Orthorhombic Cd2ZnSeSTe from first principles

Cd2ZnSeSTe was built from Cd2ZnS2Te (Imm2; itself made from CdS by substitution) by making a 1 + 1 superlattice of S and Se (010) planes (on the ordered crystal's own axes).

How was it computed?
PBE: plane-wave DFT (VASP), gave the structure
HSE06@PBE: hybrid DFT (GPAW), at the PBE geometry
SevenNet-0: machine-learned potential, relaxed for itself

Computing times, on virtual CPUs of a shared server
Method | k-points | One run
PBE (VASP) | 6×6×2 | not given
GLLB-SC (GPAW) | 6×6×2 | 2.7 min on 4 CPUs
HSE06@PBE (GPAW) | 3×3×1 | 65 s on 4 CPUs
SevenNet-0 | n/a | under 1 s on 1 CPU
One run is the wall time to compute the 12-atom cell from scratch, at fixed geometry with those k-points, plus any analysis of its bands, orbitals and charges, which differs between methods.

Spin-orbit coupling is left out of the properties listed below, though the crystal holds Te. The formation energy's elemental references include the S8 molecule.

What does the calculation predict?
Property | Method and value
Band gap (eV) | PBE gives 0.44, HSE06@PBE gives 1.18
Formation energy (eV/atom) | PBE gives −0.560, SevenNet-0 gives −0.583
Volume per atom (Å³) | PBE gives 28.36, SevenNet-0 gives 28.44
Bulk modulus (GPa) | SevenNet-0 gives 44
Harmonic-mean electron mass (m_e) | PBE gives 0.070
Harmonic-mean hole mass (m_e) | PBE gives 0.17

In PBE the gap is direct in this ordered cell.

What is known of its stability?
At 0 K, SevenNet-0 finds no imaginary vibration in a supercell of 48 atoms.

Where are the atoms?
The crystal is orthorhombic, Pmm2 (No. 25), with a = 4.284 Å, b = 4.333 Å, c = 18.334 Å. Its sites are Se 1c (1/2, 0, 0.2592), 1c (1/2, 0, 0.9162); S 1b (0, 1/2, 0.7508), 1b (0, 1/2, 0.4245); Zn 1a (0, 0, 0.9897), 1d (1/2, 1/2, 0.4901); Cd 1a (0, 0, 0.6730), 1d (1/2, 1/2, 0.1733), 1a (0, 0, 0.3466), 1d (1/2, 1/2, 0.8300); Te 1c (1/2, 0, 0.5733), 1b (0, 1/2, 0.0733).